Relaxed structures: Au3In2Bi

Films of Au3In2Bi with (010) faces were cut to different thicknesses. Each has the bulk's composition, and bare surfaces. Indices refer to the conventional cell of the ordered crystal (C2/m). The in-plane lattice was held at the bulk's, and all atoms relaxed.

The (010) surface of Au3In2Bi (C2/m), 5.4 Å film, relaxed in PBE (VASP):
12
Lattice="5.9172 -0.0003 0 -1.4895 8.8955 0 0 0 15.6933" pbc="T T F"
Bi -0.745 4.448 6.331
In 1.673 1.543 6.352
In 2.754 7.352 6.352
Au 4.732 1.41 6.836
Au -0.304 7.485 6.836
Au 2.214 4.448 7.055
Au 2.959 0 8.638
Au 0.44 3.038 8.857
Au 3.987 5.858 8.857
In 3.499 2.904 9.341
In 0.929 5.991 9.341
Bi 0 0 9.362

The (010) surface of Au3In2Bi (C2/m), 8.1 Å film, relaxed in PBE (VASP):
18
Lattice="5.9172 -0.0003 0 -1.4895 8.8955 0 0 0 18.3866" pbc="T T F"
In 1.598 1.485 6.389
In 2.83 7.41 6.389
Bi -0.745 4.448 6.507
Au 4.577 1.473 6.799
Au -0.149 7.422 6.799
Au 2.214 4.448 7.101
Bi 0 0 9.193
Au 2.959 0 9.193
In 3.279 2.753 9.193
Au 0.269 3.297 9.193
Au 4.159 5.599 9.193
In 1.149 6.142 9.193
Au 2.214 4.448 11.286
Au 4.577 1.473 11.588
Au -0.149 7.422 11.588
Bi -0.745 4.448 11.879
In 1.598 1.485 11.998
In 2.83 7.41 11.998

The (010) surface of Au3In2Bi (C2/m), 10.8 Å film, relaxed in PBE (VASP):
24
Lattice="5.9172 -0.0003 0 -1.4895 8.8955 0 0 0 21.0799" pbc="T T F"
Bi -0.745 4.448 6.237
In 1.657 1.37 6.533
In 2.77 7.525 6.533
Au 4.637 1.457 6.648
Au -0.209 7.438 6.648
Au 2.214 4.448 7.049
Au 0.302 3.146 8.798
Au 4.126 5.749 8.798
In 3.435 2.499 9.034
In 0.992 6.397 9.034
Bi 0 0 9.604
Au 2.959 0 10.347
Au 2.214 4.448 10.733
Bi -0.745 4.448 11.476
In 1.737 1.949 12.046
In 2.691 6.946 12.046
Au 4.871 1.301 12.282
Au -0.443 7.594 12.282
Au 2.959 0 14.031
Au 0.536 2.991 14.432
Au 3.892 5.905 14.432
In 3.515 3.077 14.547
In 0.913 5.818 14.547
Bi 0 0 14.843
